Zr2Ta (P3m1)

Zr2Ta was built from Ti2Ta (P3m1; itself made from Ti by substitution) by replacing Ti by Zr.

How was it computed?
The geometry is from PBEsol (GPAW, 550 eV cutoff) under symmetry constraints. Values from the machine-learned potential PET-MAD-S 1.6, r2SCAN+rVV10 (VASP) and optB88-vdW (VASP) follow a separate relaxation.

Computing times, on virtual CPUs of a shared server
Method | k-points | One run
PBEsol (GPAW) | 8×8×3 | 5.8 min on 8 CPUs
optB88-vdW (VASP) | 8×8×3 | not given
r2SCAN+rVV10 (VASP) | 8×8×3 | not given
PET-MAD-S 1.6 | n/a | under 1 s on 1 CPU
One run is the wall time to compute the 12-atom cell from scratch, at fixed geometry with those k-points, plus any analysis of its bands, orbitals and charges, which differs between methods.

A machine-learned potential finds that this structure, once disturbed, distorts and gains at least 17 meV per atom. The density of states is a broadened average over interpolated bands, and can be 20% or more from the value at the Fermi level itself.

Where are the atoms?
The crystal is trigonal (P3m1). Its primitive cell in extended XYZ format, in Å:
12
Lattice="4.8247 0 0 -2.4123 4.1783 0 0 0 12.1019" pbc="T T T"
Zr 0 2.786 0.028
Zr 2.412 1.393 1.142
Zr 0 2.786 3.023
Zr 0 0 4.799
Zr 0 2.786 6.028
Zr 2.412 1.393 7.253
Zr 0 0 8.077
Zr 0 0 10.949
Ta 0 0 1.805
Ta 2.412 1.393 4.25
Ta 0 2.786 9.14
Ta 2.412 1.393 10.067

What does the calculation predict?
Property | PBEsol | PET-MAD-S 1.6 | r2SCAN+rVV10 | optB88-vdW
Formation energy (eV/atom) | 0.129 | 0.142 | 0.155 | 0.125
Volume per atom (Å³) | 20.33 | 21.07 | 21.09 | 21.05
Bulk modulus (GPa) | n/a | 105 | n/a | n/a
Density of states within 0.4 eV of E_F (states/eV per atom) | 1.48 | n/a | 1.28 | 1.48

It has no band gap in PBEsol, and the states at the Fermi level are mainly Zr d and Ta d.

What is known of its stability?
At 0 K, PET-MAD-S 1.6 finds no imaginary vibration in a supercell of 48 atoms. In PBEsol it is unstable against its elements.